Nb2W3Mo2 (Fmm2)

The starting structure is that of Mo (Im-3m), with 3/7 of the Mo replaced by W and 2/7 of the Mo replaced by Nb in one ordered arrangement.

Method
Structure relaxed by PBE in the program VASP. Also run on that structure: r2SCAN (VASP). Relaxed separately: the machine-learned potential MACE-MPA-0.

Computing times, on virtual CPUs of a shared server
Method | k-points | One run
PBE (VASP) | 13×13×13 | 3.1 min on 8 CPUs
r2SCAN (VASP) | 13×13×13 | 5.7 min on 8 CPUs
MACE-MPA-0 | n/a | under 1 s on 1 CPU
One run is the wall time to compute the 7-atom cell from scratch, at fixed geometry with those k-points, plus any analysis of its bands, orbitals and charges, which differs between methods.

The density of states is a broadened average over interpolated bands, and can be 20% or more from the value at the Fermi level itself. The k-mesh alone can make changes of about 3% in the density of states, so its trend here is hardly resolved.

Structure
Orthorhombic, Fmm2 (No. 42), with a = 3.201 Å, b = 4.532 Å, c = 31.928 Å
Nb 4a (0, 0, 0.0029), 4a (0, 0, 0.4260)
Mo 4a (0, 0, 0.1445), 4a (0, 0, 0.7140)
W 4a (0, 0, 0.5755), 4a (0, 0, 0.2838), 4a (0, 0, 0.8534)

Stability
At 0 K, MACE-MPA-0 finds no imaginary vibration in a supercell of 28 atoms.

Properties
Property | Method and value
Formation energy (eV/atom) | PBE gives −0.029, MACE-MPA-0 gives −0.027
Bulk modulus (GPa) | MACE-MPA-0 gives 288
Density of states within 0.4 eV of E_F (states/eV per atom) | PBE gives 0.59, r2SCAN gives 0.54